Crystal record: Cu3Ni3C2 (R32)

This crystal was built from Ni3C (R-3c) by making a 1 + 1 superlattice of Ni and Cu (0001) planes.

How was it computed?
We optimised the atoms and lattice with plane-wave r2SCAN in VASP, keeping the symmetry. We then ran RPA@r2SCAN (VASP) on the result. For comparison we relaxed it with the machine-learned potential PET-OMat-S.

Computing times, on virtual CPUs of a shared Intel Xeon server
Method | k-points | One run
r2SCAN (VASP) | 11×11×11 | not given
r2SCAN (GPAW) | 11×11×11 | 6.1 min on 8 CPUs
TM (VASP) | 11×11×11 | not given
r2SCAN+rVV10 (VASP) | 11×11×11 | not given
RPA@r2SCAN (VASP) | n/a | not given
PET-OMat-S | n/a | under 1 s on 1 CPU
One run is the wall time to compute the 8-atom cell from scratch, at fixed geometry with those k-points, plus any analysis of its bands, orbitals and charges, which differs between methods. The RPA's time for a cell covers about twenty starts of its program, on the primitive cell and several k-meshes, which count as one run.

The properties listed below are for a state with no moment on Ni. The formation energy's elemental references include diamond-cubic C. The RPA's numerical error is about 5 meV per atom in a crystal with a clear gap and 15 in one without, or at times three times that, so it doesn't resolve smaller differences. Its formation energies count from magnetic elements whose own energies can be 0.1 to 0.2 eV per atom off. The density of states is a broadened average over interpolated bands, and can be 20% or more from the value at the Fermi level itself. A review of the runs doubts the density of states, as the average over energy may be far from the value at the Fermi level itself, and can even change the other way.

What does the calculation predict?
Property | Method and value
Formation energy (eV/atom) | r2SCAN gives 0.278, RPA@r2SCAN gives 0.340, PET-OMat-S gives 0.284
Volume per atom (Å³) | r2SCAN gives 10.23, PET-OMat-S gives 10.43
Bulk modulus (GPa) | PET-OMat-S gives 148
Density of states within 0.4 eV of E_F (states/eV per atom) | r2SCAN gives 0.35

It has no band gap in r2SCAN.

What is known of its stability?
At 0 K, PET-OMat-S finds no imaginary vibration in a supercell of 64 atoms. In r2SCAN it is unstable against its elements.

Where are the atoms?
The crystal is trigonal (R32). Its primitive cell in extended XYZ format, in Å:
8
Lattice="4.6643 0 0 -2.3321 4.0394 0 2.3321 1.3465 4.3451" pbc="T T T"
C 4.664 2.693 2.3
C 2.332 1.346 4.218
Cu 3.884 1.346 1.086
Cu 1.556 2.69 1.086
Cu -0.776 4.042 1.086
Ni 0.808 4.039 3.259
Ni 3.094 2.719 3.259
Ni 5.427 1.32 3.259